Relaxed structures: BiSb3Te6

In a sheet of BiSb3Te6, every Te atom was replaced by S or Se. Each began in the structure of BiSb3Te6, and the atoms and the in-plane lattice relaxed within its symmetry.

A sheet of BiSb3Te6, relaxed in RPBE (VASP):
10
Lattice="0 4.3882 0 -7.617 0 0 0 0 20.4074" pbc="T T F"
Te -2.473 0 6.477
Te -6.415 2.194 6.456
Bi -5.089 0 8.234
Sb -1.24 2.194 8.156
Te -0.018 0 10.241
Te -3.798 2.194 10.277
Sb -6.339 2.194 12.199
Sb -2.553 0 12.32
Te -5.089 0 13.933
Te -1.262 2.194 13.961

A sheet of BiSb3Te6, relaxed in optB88-vdW (CP2K):
10
Lattice="0 4.3772 0 -7.5894 0 0 0 0 20.4074" pbc="T T F"
Te -2.48 0 6.41
Te -6.372 2.189 6.401
Sb -1.238 2.189 8.119
Bi -5.066 0 8.216
Te -0.025 0 10.234
Te -3.776 2.189 10.273
Sb -6.319 2.189 12.22
Sb -2.543 0 12.357
Te -5.079 0 13.995
Te -1.254 2.189 14.031

A sheet of BiSb3S6, relaxed in PBE (GPAW):
10
Lattice="0 3.9087 0 -7.2658 0 0 0 0 19.5856" pbc="T T F"
S -6.367 1.954 6.542
S -2.289 0 6.583
Sb -1.206 1.954 7.898
Bi -5.004 0 8.033
S -7.031 0 9.823
S -3.879 1.954 9.827
Sb -5.832 1.954 11.493
Sb -2.364 0 11.803
S -4.606 0 12.956
S -1.384 1.954 13.141

A sheet of BiSb3S6, relaxed in RPBE (VASP) (doubtful: it relaxed to a cell whose proportions differ from the given one's by over 8%):
10
Lattice="0 3.9147 0 -7.8716 0 0 0 0 19.5856" pbc="T T F"
S -6.981 1.957 6.547
S -2.345 0 6.555
Sb -1.269 1.957 7.828
Bi -5.565 0 8.013
S -7.436 0 9.832
S -4.334 1.957 9.772
Sb -6.166 1.957 11.469
Sb -2.597 0 11.9
S -4.895 0 12.913
S -1.706 1.957 13.271

A sheet of BiSb3S6, relaxed in optB88-vdW (CP2K):
10
Lattice="0 3.9756 0 -7.0203 0 0 0 0 19.5856" pbc="T T F"
S -2.242 0 6.473
S -6.013 1.988 6.474
Sb -1.149 1.988 7.87
Bi -4.728 0 8.015
S -6.929 0 9.816
S -3.629 1.988 9.849
Sb -5.766 1.988 11.563
Sb -2.322 0 11.797
S -4.59 0 13.075
S -1.246 1.988 13.169

A sheet of BiSb3Se6, relaxed in RPBE (VASP):
10
Lattice="0 4.1216 0 -7.3065 0 0 0 0 19.921" pbc="T T F"
Se -2.349 0 6.464
Se -6.221 2.061 6.461
Sb -1.17 2.061 7.907
Bi -4.937 0 8.15
Se -7.231 0 9.976
Se -3.756 2.061 10.031
Sb -5.984 2.061 11.749
Sb -2.438 0 12.108
Se -4.807 0 13.406
Se -1.292 2.061 13.532

A sheet of BiSb3Se6, relaxed in optB88-vdW (CP2K):
10
Lattice="0 4.1239 0 -7.1593 0 0 0 0 19.921" pbc="T T F"
Se -2.321 0 6.438
Se -6.036 2.062 6.438
Sb -1.165 2.062 7.979
Bi -4.783 0 8.097
Se -7.158 0 9.987
Se -3.592 2.062 10.022
Sb -5.95 2.062 11.847
Sb -2.398 0 11.999
Se -4.769 0 13.468
Se -1.204 2.062 13.509
